Relaxed structures: Y2HfO5

Films of Y2HfO5 with (001) faces were cut to different thicknesses. Each has the bulk's composition, and bare surfaces. Indices refer to the conventional cell of the ordered crystal (Cmcm). The in-plane lattice was held at the bulk's, and all atoms relaxed.

The (001) surface of Y2HfO5 (Cmcm), 5.4 Å film, relaxed in PBE (Quantum ESPRESSO):
8
Lattice="5.9738 -0.0003 0 -1.4117 3.8569 0 0 0 17.0063" pbc="T T F"
Y 1.453 0.532 6.721
O 1.402 2.7 6.769
O 4.119 3.694 7.113
O 2.787 1.02 8.503
Hf 2.788 3.207 8.503
O 4.119 3.694 9.893
O 1.402 2.7 10.237
Y 1.453 0.532 10.286

The (001) surface of Y2HfO5 (Cmcm), 10.9 Å film, relaxed in PBE (Quantum ESPRESSO):
16
Lattice="5.9738 -0.0003 0 -1.4117 3.8569 0 0 0 22.4467" pbc="T T F"
Y 1.462 0.535 6.759
O 1.412 2.704 6.751
O 4.127 3.697 7.112
Hf 2.754 3.195 8.423
O 2.81 1.029 8.477
O 4.058 3.672 9.92
O 1.501 2.736 10.248
Y 1.479 0.541 10.549
Y 3.083 3.315 11.898
O 3.061 1.12 12.198
O 0.504 0.185 12.527
Hf 1.808 0.662 14.024
O 1.752 2.828 13.969
O 0.435 0.159 15.335
O 3.15 1.153 15.696
Y 3.1 3.322 15.688

The (001) surface of Y2HfO5 (Cmcm), 16.3 Å film, relaxed in PBE (Quantum ESPRESSO):
24
Lattice="5.9738 -0.0003 0 -1.4117 3.8569 0 0 0 27.887" pbc="T T F"
Y 1.469 0.538 6.744
O 1.421 2.707 6.735
O 4.139 3.702 7.127
Hf 2.752 3.194 8.426
O 2.805 1.027 8.471
O 4.043 3.666 9.928
O 1.49 2.732 10.24
Y 1.464 0.536 10.523
Y 3.077 3.313 11.923
O 3.055 1.118 12.174
O 0.498 0.182 12.518
Hf 1.848 0.677 13.944
O 1.748 2.826 13.944
O 0.498 0.182 15.369
O 3.055 1.118 15.713
Y 3.077 3.313 15.964
Y 1.464 0.536 17.364
O 1.49 2.732 17.647
O 4.043 3.666 17.959
O 2.805 1.027 19.416
Hf 2.752 3.194 19.461
O 4.139 3.702 20.76
Y 1.469 0.538 21.143
O 1.421 2.707 21.152
